Relaxed structures: Sb2STe2

Sheets with different numbers of (0001) layers were taken from layered Sb2STe2, stacked as in the bulk. Indices refer to the conventional cell of the ordered crystal (R-3m). Each sheet stands free in vacuum, and its atoms and in-plane lattice relaxed.

Sb2STe2 (R-3m), relaxed in rVV10 (our DFT code):
{"group": "R-3m", "cell": {"a": 4.242, "c": 29.808}, "sites": [["S", "3a", 0, 0, 0], ["Sb", "6c", 0, 0, 0.3904], ["Te", "6c", 0, 0, 0.2168]]}

Sb2STe2 (R-3m), relaxed in LDA (VASP):
{"group": "R-3m", "cell": {"a": 4.121, "c": 28.603}, "sites": [["S", "3a", 0, 0, 0], ["Sb", "6c", 0, 0, 0.3899], ["Te", "6c", 0, 0, 0.2154]]}

A sheet of Sb2STe2 (R-3m), 1 layer, relaxed in HSE06+D3 (VASP):
5
Lattice="4.1218 0 0 -2.0609 3.5696 0 0 0 19.9466" pbc="T T F"
Te 2.061 1.19 6.574
Sb 0 2.38 8.309
S 0 0 9.973
Sb 2.061 1.19 11.638
Te 0 2.38 13.373

A sheet of Sb2STe2 (R-3m), 1 layer, relaxed in rVV10 (our DFT code):
5
Lattice="4.213 0 0 -2.1065 3.6485 0 0 0 19.9466" pbc="T T F"
Te 2.106 1.216 6.476
Sb 0 2.432 8.253
S 0 0 9.973
Sb 2.106 1.216 11.694
Te 0 2.432 13.47

A sheet of Sb2STe2 (R-3m), 1 layer, relaxed in r2SCAN+D3(BJ) (our DFT code):
5
Lattice="4.1436 0 0 -2.0718 3.5884 0 0 0 19.9466" pbc="T T F"
Te 2.072 1.196 6.558
Sb 0 2.392 8.302
S 0 0 9.973
Sb 2.072 1.196 11.645
Te 0 2.392 13.388

A sheet of Sb2STe2 (R-3m), 1 layer, relaxed in LDA (VASP):
5
Lattice="4.0936 0 0 -2.0468 3.5451 0 0 0 19.9466" pbc="T T F"
Te 2.047 1.182 6.59
Sb 0 2.363 8.339
S 0 0 9.973
Sb 2.047 1.182 11.607
Te 0 2.363 13.357

A sheet of Sb2STe2 (R-3m), 1 layer, relaxed in r2SCAN+rVV10 (VASP):
5
Lattice="4.1457 0 0 -2.0729 3.5903 0 0 0 19.9466" pbc="T T F"
Te 2.073 1.197 6.552
Sb 0 2.394 8.303
S 0 0 9.973
Sb 2.073 1.197 11.644
Te 0 2.394 13.394

A sheet of Sb2STe2 (R-3m), 2 layers, relaxed in HSE06+D3 (VASP):
10
Lattice="4.1243 0 0 -2.0622 3.5718 0 0 0 29.8837" pbc="T T F"
Te 2.062 1.191 6.556
Sb 0 2.381 8.289
S 0 0 9.95
Sb 2.062 1.191 11.609
Te 0 2.381 13.346
Te 0 0 16.538
Sb 2.062 1.191 18.275
S 0 2.381 19.934
Sb 0 0 21.595
Te 2.062 1.191 23.328

A sheet of Sb2STe2 (R-3m), 2 layers, relaxed in rVV10 (our DFT code):
10
Lattice="4.2264 0 0 -2.1132 3.6601 0 0 0 29.8837" pbc="T T F"
Te 2.113 1.22 6.464
Sb 0 2.44 8.232
S 0 0 9.947
Sb 2.113 1.22 11.656
Te 0 2.44 13.436
Te 0 0 16.447
Sb 2.113 1.22 18.228
S 0 2.44 19.937
Sb 0 0 21.652
Te 2.113 1.22 23.42

A sheet of Sb2STe2 (R-3m), 2 layers, relaxed in r2SCAN+D3(BJ) (our DFT code):
10
Lattice="4.1473 0 0 -2.0737 3.5917 0 0 0 29.8837" pbc="T T F"
Te 2.074 1.197 6.536
Sb 0 2.394 8.276
S 0 0 9.945
Sb 2.074 1.197 11.609
Te 0 2.394 13.355
Te 0 0 16.529
Sb 2.074 1.197 18.275
S 0 2.394 19.939
Sb 0 0 21.607
Te 2.074 1.197 23.347

A sheet of Sb2STe2 (R-3m), 2 layers, relaxed in LDA (VASP):
10
Lattice="4.1057 0 0 -2.0529 3.5557 0 0 0 29.8837" pbc="T T F"
Te 2.053 1.185 6.782
Sb 0 2.37 8.523
S 0 0 10.151
Sb 2.053 1.185 11.778
Te 0 2.37 13.542
Te 0 0 16.342
Sb 2.053 1.185 18.106
S 0 2.37 19.733
Sb 0 0 21.361
Te 2.053 1.185 23.102

A sheet of Sb2STe2 (R-3m), 2 layers, relaxed in r2SCAN+rVV10 (VASP):
10
Lattice="4.152 0 0 -2.076 3.5957 0 0 0 29.8837" pbc="T T F"
Te 2.076 1.199 6.523
Sb 0 2.397 8.269
S 0 0 9.936
Sb 2.076 1.199 11.598
Te 0 2.397 13.353
Te 0 0 16.531
Sb 2.076 1.199 18.286
S 0 2.397 19.948
Sb 0 0 21.614
Te 2.076 1.199 23.36
